Relaxed structures: CrFe2GaC

One point defect at a time was put into CrFe2GaC: C vacancy; Ga-on-Fe antisite. The perfect cell has 30 atoms. Its lattice was held, and the atoms relaxed.

CrFe2GaC (P4/mmm), spin-polarized, relaxed in r2SCAN:
{"group": "P4/mmm", "cell": {"a": 3.796, "c": 3.977}, "sites": [["C", "1b", 0, 0, 0.5], ["Cr", "1a", 0, 0, 0], ["Fe", "2e", 0, 0.5, 0.5], ["Ga", "1c", 0.5, 0.5, 0]]}

CrFe2GaC (P4/mmm), spin-polarized, relaxed in PBEsol:
{"group": "P4/mmm", "cell": {"a": 3.711, "c": 3.823}, "sites": [["C", "1b", 0, 0, 0.5], ["Cr", "1a", 0, 0, 0], ["Fe", "2e", 0, 0.5, 0.5], ["Ga", "1c", 0.5, 0.5, 0]]}

CrFe2GaC (P4/mmm), spin-polarized, relaxed in r2SCAN+rVV10:
{"group": "P4/mmm", "cell": {"a": 3.783, "c": 3.959}, "sites": [["C", "1b", 0, 0, 0.5], ["Cr", "1a", 0, 0, 0], ["Fe", "2e", 0, 0.5, 0.5], ["Ga", "1c", 0.5, 0.5, 0]]}

A neutral C vacancy in CrFe2GaC (P4/mmm), 30-atom cell, spin-polarized, relaxed in r2SCAN:
{"group": "C2/m", "cell": {"a": 10.994, "b": 7.591, "c": 8.813, "beta": 110.82}, "sites": [["C", "2d", 0, 0.5, 0.5], ["C", "4i", 0.1651, 0, 0.1698], ["C", "4i", 0.1702, 0.5, 0.1694], ["Cr", "4i", 0.0834, 0.5, 0.334], ["Cr", "4i", 0.0846, 0, 0.3357], ["Cr", "4i", 0.2482, 0.5, 0.9976], ["Fe", "2a", 0, 0, 0], ["Fe", "2b", 0, 0.5, 0], ["Fe", "4h", 0, 0.2352, 0.5], ["Fe", "4i", 0.1549, 0, 0.6554], ["Fe", "4i", 0.1653, 0.5, 0.6655], ["Fe", "8j", 0.1699, 0.2512, 0.168], ["Ga", "4f", 0.25, 0.25, 0.5], ["Ga", "8j", 0.0816, 0.2473, 0.8315]]}

A neutral C vacancy in CrFe2GaC (P4/mmm), 30-atom cell, spin-polarized, relaxed in PBEsol:
{"group": "C2/m", "cell": {"a": 10.655, "b": 7.421, "c": 8.499, "beta": 109.96}, "sites": [["C", "2d", 0, 0.5, 0.5], ["C", "4i", 0.1629, 0, 0.1742], ["C", "4i", 0.1733, 0.5, 0.1682], ["Cr", "4i", 0.0775, 0, 0.3429], ["Cr", "4i", 0.0838, 0.5, 0.332], ["Cr", "4i", 0.2478, 0, 0.0037], ["Fe", "2a", 0, 0, 0], ["Fe", "2b", 0, 0.5, 0], ["Fe", "4h", 0, 0.2389, 0.5], ["Fe", "4i", 0.1555, 0, 0.655], ["Fe", "4i", 0.1672, 0.5, 0.6644], ["Fe", "8j", 0.1656, 0.2505, 0.1673], ["Ga", "4f", 0.25, 0.25, 0.5], ["Ga", "8j", 0.0838, 0.2506, 0.8324]]}

A neutral C vacancy in CrFe2GaC (P4/mmm), 30-atom cell, spin-polarized, relaxed in r2SCAN+rVV10:
{"group": "C2/m", "cell": {"a": 10.952, "b": 7.566, "c": 8.776, "beta": 110.76}, "sites": [["C", "2d", 0, 0.5, 0.5], ["C", "4i", 0.1651, 0, 0.1705], ["C", "4i", 0.1701, 0.5, 0.1692], ["Cr", "4i", 0.0829, 0.5, 0.3333], ["Cr", "4i", 0.0841, 0, 0.3364], ["Cr", "4i", 0.2479, 0.5, 0.997], ["Fe", "2a", 0, 0, 0], ["Fe", "2b", 0, 0.5, 0], ["Fe", "4h", 0, 0.2348, 0.5], ["Fe", "4i", 0.1551, 0, 0.6556], ["Fe", "4i", 0.1655, 0.5, 0.6645], ["Fe", "8j", 0.1699, 0.2511, 0.1684], ["Ga", "4f", 0.25, 0.25, 0.5], ["Ga", "8j", 0.0817, 0.2474, 0.8318]]}

A neutral Ga-on-Fe antisite in CrFe2GaC (P4/mmm), 30-atom cell, spin-polarized, relaxed in r2SCAN:
{"group": "C2/m", "cell": {"a": 10.994, "b": 7.591, "c": 8.813, "beta": 110.82}, "sites": [["C", "4h", 0, 0.2429, 0.5], ["C", "8j", 0.1663, 0.2491, 0.167], ["Cr", "4e", 0.25, 0.25, 0], ["Cr", "8j", 0.0817, 0.2502, 0.3321], ["Fe", "2c", 0, 0, 0.5], ["Fe", "4g", 0, 0.2498, 0], ["Fe", "4i", 0.1681, 0, 0.166], ["Fe", "4i", 0.1698, 0.5, 0.1751], ["Fe", "8j", 0.1674, 0.2567, 0.6652], ["Ga", "2d", 0, 0.5, 0.5], ["Ga", "4i", 0.0834, 0, 0.8344], ["Ga", "4i", 0.0841, 0.5, 0.847], ["Ga", "4i", 0.2419, 0, 0.5016]]}

A neutral Ga-on-Fe antisite in CrFe2GaC (P4/mmm), 30-atom cell, spin-polarized, relaxed in PBEsol:
{"group": "C2/m", "cell": {"a": 10.655, "b": 7.421, "c": 8.499, "beta": 109.96}, "sites": [["C", "4h", 0, 0.2423, 0.5], ["C", "8j", 0.167, 0.2498, 0.166], ["Cr", "4e", 0.25, 0.25, 0], ["Cr", "8j", 0.0832, 0.2566, 0.3336], ["Fe", "2c", 0, 0, 0.5], ["Fe", "4g", 0, 0.2467, 0], ["Fe", "4i", 0.1643, 0.5, 0.165], ["Fe", "4i", 0.168, 0, 0.1713], ["Fe", "8j", 0.1665, 0.2425, 0.668], ["Ga", "2d", 0, 0.5, 0.5], ["Ga", "4i", 0.082, 0, 0.8348], ["Ga", "4i", 0.0867, 0.5, 0.8458], ["Ga", "4i", 0.2405, 0, 0.498]]}

A neutral Ga-on-Fe antisite in CrFe2GaC (P4/mmm), 30-atom cell, spin-polarized, relaxed in r2SCAN+rVV10:
{"group": "C2/m", "cell": {"a": 10.952, "b": 7.566, "c": 8.776, "beta": 110.76}, "sites": [["C", "4h", 0, 0.2428, 0.5], ["C", "8j", 0.1663, 0.2492, 0.167], ["Cr", "4e", 0.25, 0.25, 0], ["Cr", "8j", 0.0816, 0.2505, 0.3321], ["Fe", "2c", 0, 0, 0.5], ["Fe", "4g", 0, 0.2497, 0], ["Fe", "4i", 0.1681, 0, 0.1658], ["Fe", "4i", 0.1701, 0.5, 0.1751], ["Fe", "8j", 0.1674, 0.2572, 0.6651], ["Ga", "2d", 0, 0.5, 0.5], ["Ga", "4i", 0.0832, 0, 0.8344], ["Ga", "4i", 0.0841, 0.5, 0.847], ["Ga", "4i", 0.2417, 0, 0.5015]]}
